ZrWCO (P3m1)

This crystal was derived from ZrWCN (P3m1; itself made from NbN by substitution) by replacing N by O.

The geometry is from r2SCAN (500 eV cutoff) under symmetry constraints. Values from PBEsol follow a separate relaxation.

Computing times, on virtual CPUs of a shared Intel Xeon (Granite Rapids) server
Method | k-points | One run
r2SCAN | 13×13×6 | 38 s on 1 CPU
PBEsol | 13×13×6 | 33 s on 1 CPU
r2SCAN (second run) | 13×13×6 | 28 s on 1 CPU
One run is the wall time to compute the 4-atom cell from scratch, at fixed geometry with those k-points, plus any analysis of its bands, orbitals and charges, which differs between methods.

A machine-learned potential finds that this structure, once disturbed, distorts and gains at least 164 meV per atom. The formation energy's elemental references include diamond-cubic C. The plasma energy is the unscreened one, from the bands' slopes on the Fermi surface, which was sampled on a fine grid of its own, and not on the k-mesh. It is not the plasmon's energy, which is shifted by transitions between bands. Among metals that have been measured, Drude fits to optical data mostly come within 10% of such values for simple and noble metals. They are up to about 40% lower for transition metals and their compounds, and lower still for strongly correlated ones. The mean over directions is a root mean square, and can be far from the value in any one direction: here the values in the basal plane and along c differ by a factor of up to 1.9. Spin-orbit coupling can matter with W: in tests on metals with 5d elements, it lowered the plasma energy by 5% typically and 17% at most. The product ρλ of resistivity and mean free path follows from the Fermi surface alone, which was sampled on a fine grid of its own, and not on the k-mesh. It assumes one mean free path λ for all electrons, and gives neither ρ nor λ by itself. The smaller it is, the less resistivity a thin film's or wire's surfaces add. As a guide to real films it is rough: among metals that have been measured, fits to resistivity against thickness match it for some, and are larger for most, at times tenfold. The mean over directions is a harmonic one, and can be far from the value in any one direction: here the values in the basal plane and along c differ by a factor of up to 2.7. Spin-orbit coupling can matter with W: in tests on W and Pt, it raised ρλ by 10 to 25%.

Trigonal, P3m1 (No. 156), with a = 3.038 Å, c = 5.772 Å
C 1a (0, 0, 0.523)
O 1a (0, 0, 0.992)
Zr 1b (1/3, 2/3, 0.265)
W 1c (2/3, 1/3, 0.720)

Method | Formation energy (eV/atom) | Volume per atom (Å³) | Drude plasma energy (mean over directions), in eV | Resistivity times mean free path, ρλ (mean over directions), in 10⁻¹⁶ Ω m²
r2SCAN | −1.030 | 11.53 | 3.66 | 13.5
PBEsol | −1.010 | 11.36 | 3.98 | 11.6

It has no band gap in r2SCAN, and the states at the Fermi level are mainly W d and Zr d.

At 0 K, PBEsol finds it unstable, with imaginary vibration at the zone centre (down to 109i cm⁻¹).